Relaxed structures: VFe2Pt2

The outermost plane of Pt on both faces of a (001) film of VFe2Pt2 was replaced by Ni, Pd or Ir. The film has 10 atoms in its cell. They relaxed, at the in-plane lattice that an earlier step gave it.

A (001) film of VFe2Pt2, about 8 Å thick ({110} on the underlying tetragonal axes), spin-polarized, relaxed in PBEsol (doubtful):
10
Lattice="4.5626 -0.0001 0 -1.5242 3.4038 0 0 0 20.4847" pbc="T T F"
Pt 2.374 3.106 6.564
Fe 1.6 0.716 7.317
V 3.772 1.689 8.146
Fe 1.494 2.712 8.935
Pt 0.759 0.34 9.759
Pt 3.026 1.355 10.726
Fe 0.767 2.387 11.55
V 0.014 0.006 12.339
Fe 2.186 0.979 13.168
Pt -0.112 1.993 13.921

A (001) film of VFe2Pt2, about 8 Å thick ({110} on the underlying tetragonal axes), with Ni for the outermost Pt, spin-polarized, relaxed in PBEsol (doubtful):
10
Lattice="4.5626 -0.0001 0 -1.5242 3.4038 0 0 0 20.3566" pbc="T T F"
Ni 2.405 3.12 6.709
Fe 1.657 0.742 7.296
V -0.758 1.704 8.076
Fe 1.498 2.714 8.854
Pt 0.763 0.342 9.705
Pt 3.023 1.354 10.651
Fe 0.763 2.385 11.503
V 3.02 3.395 12.28
Fe 2.129 0.953 13.06
Ni -0.143 1.979 13.647

A (001) film of VFe2Pt2, about 8 Å thick ({110} on the underlying tetragonal axes), with Pd for the outermost Pt, spin-polarized, relaxed in PBEsol (doubtful):
10
Lattice="4.5626 -0.0001 0 -1.5242 3.4038 0 0 0 20.3566" pbc="T T F"
Pd 2.367 3.103 6.439
Fe 1.626 0.728 7.317
V 3.797 1.7 8.091
Fe 1.517 2.723 8.846
Pt 0.756 0.339 9.695
Pt 3.029 1.357 10.662
Fe 0.744 2.376 11.511
V 3.027 3.399 12.266
Fe 2.159 0.967 13.04
Pd -0.106 1.996 13.917

A (001) film of VFe2Pt2, about 8 Å thick ({110} on the underlying tetragonal axes), with Ir for the outermost Pt, spin-polarized, relaxed in PBEsol (doubtful):
10
Lattice="4.5626 -0.0001 0 -1.5242 3.4038 0 0 0 20.3566" pbc="T T F"
Ir 2.325 3.084 6.642
Fe 1.535 0.687 7.202
V 3.782 1.694 8.03
Fe 1.477 2.705 8.906
Pt 0.764 0.342 9.718
Pt 3.022 1.353 10.639
Fe 0.784 2.394 11.45
V 0.004 0.002 12.327
Fe 2.251 1.008 13.155
Ir -0.063 2.015 13.715
